Relaxed structures: Ga2Al3PSb4

Films of Ga2Al3PSb4 with (11-20) faces were cut to different thicknesses. Each has the bulk's composition, and bare surfaces. Indices refer to the conventional cell of the ordered crystal (R3m). The in-plane lattice was held at the bulk's, and all atoms relaxed.

The (11-20) surface of Ga2Al3PSb4 (R3m), 4.2 Å film, relaxed in r2SCAN (VASP):
20
Lattice="17.5727 0.0015 0 -1.0328 7.3039 0 0 0 15.1244" pbc="T T F"
Sb 16.387 1.34 6.141
Sb 9.094 2.567 6.147
Sb 1.942 4.339 6.145
Sb 12.244 5.62 6.132
P 4.996 7.092 6.722
Ga 14.102 0.581 7.241
Al 9.955 4.835 7.243
Al 6.808 1.9 7.315
Ga -0.34 3.584 7.258
Al 2.859 6.496 7.389
Al 3.376 2.844 7.736
Al 6.292 5.552 7.809
Al 10.471 1.183 7.882
Ga 13.586 4.233 7.883
Ga -0.856 7.236 7.866
P 5.513 3.44 8.402
Sb 2.459 0.687 8.98
Sb 12.76 1.968 8.992
Sb 15.871 4.992 8.984
Sb 8.578 6.219 8.977

The (11-20) surface of Ga2Al3PSb4 (R3m), 4.2 Å film, relaxed in PBEsol (VASP):
20
Lattice="17.5208 0.0001 0 -1.0303 7.2865 0 0 0 15.1244" pbc="T T F"
Sb 16.332 1.34 6.146
Sb 9.055 2.586 6.122
Sb 1.942 4.31 6.133
Sb 12.187 5.63 6.131
P 4.987 7.067 6.669
Ga 14.06 0.584 7.267
Al 6.794 1.888 7.327
Ga -0.329 3.571 7.27
Al 9.924 4.823 7.281
Al 2.863 6.457 7.395
Al 3.378 2.814 7.73
Al 10.439 1.18 7.843
Al 6.279 5.531 7.797
Ga 13.545 4.227 7.858
Ga -0.844 7.214 7.855
P 5.502 3.424 8.455
Sb 2.457 0.667 8.992
Sb 12.702 1.987 8.993
Sb 15.817 4.983 8.979
Sb 8.539 6.229 9.002

The (11-20) surface of Ga2Al3PSb4 (R3m), 6.4 Å film, relaxed in r2SCAN (VASP):
30
Lattice="17.5727 0.0015 0 -1.0328 7.3039 0 0 0 17.2488" pbc="T T F"
Sb 16.584 1.094 6.178
Sb 9.128 2.453 6.16
Sb 2.273 4.01 6.185
Sb 12.426 5.417 6.167
P 5.144 7.011 6.602
Al 9.912 4.885 6.849
Ga 14.077 0.586 6.853
Ga -0.243 3.531 6.867
Al 2.927 6.452 6.947
Al 6.689 1.958 7.075
Ga 17.392 0.28 8.624
Sb 2.489 0.585 8.624
Al 9.996 1.669 8.624
Sb 12.692 1.994 8.624
Al 3.172 3.183 8.624
P 5.57 3.43 8.624
Ga 13.237 4.618 8.624
Sb 15.92 4.942 8.624
Al 5.892 5.946 8.624
Sb 8.556 6.313 8.624
Al 6.689 1.958 10.174
Al 2.927 6.452 10.302
Ga 14.077 0.586 10.396
Ga -0.243 3.531 10.382
Al 9.912 4.885 10.399
P 5.144 7.011 10.647
Sb 16.584 1.094 11.071
Sb 9.128 2.453 11.089
Sb 2.273 4.01 11.064
Sb 12.426 5.417 11.082

The (11-20) surface of Ga2Al3PSb4 (R3m), 6.4 Å film, relaxed in PBEsol (VASP):
30
Lattice="17.5208 0.0001 0 -1.0303 7.2865 0 0 0 17.2488" pbc="T T F"
Sb 9.106 2.439 6.148
Sb 16.532 1.091 6.182
Sb 2.268 3.99 6.181
Sb 12.403 5.387 6.169
P 5.144 6.983 6.581
Ga 14.033 0.571 6.869
Ga -0.24 3.525 6.886
Al 9.894 4.861 6.883
Al 2.922 6.426 6.978
Al 6.677 1.948 7.094
Ga 17.323 0.298 8.624
Sb 2.469 0.601 8.624
Al 9.939 1.697 8.624
Sb 12.64 1.992 8.624
Al 3.156 3.201 8.624
P 5.555 3.436 8.624
Ga 13.189 4.614 8.624
Sb 15.866 4.943 8.624
Al 5.858 5.941 8.624
Sb 8.522 6.316 8.624
Al 6.677 1.948 10.155
Al 2.922 6.426 10.271
Ga 14.033 0.571 10.379
Ga -0.24 3.525 10.363
Al 9.894 4.861 10.366
P 5.144 6.983 10.668
Sb 16.532 1.091 11.067
Sb 9.106 2.439 11.1
Sb 2.268 3.99 11.068
Sb 12.403 5.387 11.08

The (11-20) surface of Ga2Al3PSb4 (R3m), 8.5 Å film, relaxed in r2SCAN (VASP):
40
Lattice="17.5727 0.0015 0 -1.0328 7.3039 0 0 0 19.3733" pbc="T T F"
Sb 16.646 1.069 6.106
Sb 9.098 2.462 6.098
Sb 2.265 4.042 6.101
Sb 12.387 5.406 6.095
P 5.155 7.021 6.739
Ga 14.181 0.502 6.896
Ga -0.193 3.467 6.933
Al 9.925 4.829 6.943
Al 2.951 6.404 7.07
Al 6.758 1.949 7.253
Al 10.147 1.566 8.404
Ga 13.302 4.505 8.448
Ga 17.492 0.169 8.484
Al 3.197 3.127 8.458
Sb 12.804 1.901 8.648
Sb 15.945 4.873 8.648
Sb 2.553 0.55 8.709
P 5.572 3.405 8.701
Al 5.925 5.893 8.662
Sb 8.591 6.263 8.711
Sb 16.461 1.221 10.725
Al 6.442 2.241 10.711
Sb 9.107 2.611 10.662
Sb 2.037 4.202 10.664
Sb 12.288 5.553 10.725
P 5.055 7.057 10.672
Ga 13.818 0.853 10.925
Ga 16.976 3.821 10.889
Al 2.681 6.779 10.915
Al 9.631 5.218 10.969
Al 6.241 5.601 12.12
Al 3.467 2.752 12.304
Al 10.441 1.177 12.43
Ga -0.71 7.119 12.44
Ga 13.665 4.154 12.477
P 5.671 3.369 12.635
Sb 2.782 0.39 13.272
Sb 12.904 1.754 13.278
Sb 16.13 4.721 13.267
Sb 8.582 6.114 13.276

The (11-20) surface of Ga2Al3PSb4 (R3m), 8.5 Å film, relaxed in PBEsol (VASP):
40
Lattice="17.5208 0.0001 0 -1.0303 7.2865 0 0 0 19.3733" pbc="T T F"
Sb 16.601 1.066 6.113
Sb 9.074 2.452 6.075
Sb 2.25 4.034 6.083
Sb 12.343 5.396 6.095
P 5.156 6.99 6.727
Ga 14.15 0.49 6.933
Ga -0.189 3.457 6.96
Al 9.904 4.793 7
Al 2.949 6.37 7.122
Al 6.766 1.927 7.299
Al 10.114 1.57 8.381
Al 3.179 3.132 8.438
Ga 13.254 4.502 8.437
Ga 17.433 0.179 8.488
Sb 2.538 0.561 8.736
Sb 12.766 1.901 8.664
P 5.55 3.403 8.707
Sb 15.889 4.869 8.656
Al 5.896 5.877 8.674
Sb 8.558 6.255 8.743
Sb 9.073 2.612 10.63
Sb 2.023 4.204 10.637
Sb 16.404 1.226 10.717
Al 6.411 2.234 10.7
Sb 12.251 5.544 10.709
P 5.035 7.046 10.667
Ga 13.769 0.858 10.936
Ga 16.918 3.822 10.885
Al 2.663 6.775 10.936
Al 9.599 5.213 10.993
Al 6.251 5.57 12.075
Al 3.464 2.727 12.251
Al 10.419 1.15 12.373
Ga 13.635 4.133 12.441
Ga -0.704 7.101 12.413
P 5.671 3.346 12.647
Sb 2.765 0.391 13.29
Sb 12.858 1.752 13.279
Sb 16.086 4.709 13.261
Sb 8.559 6.095 13.298
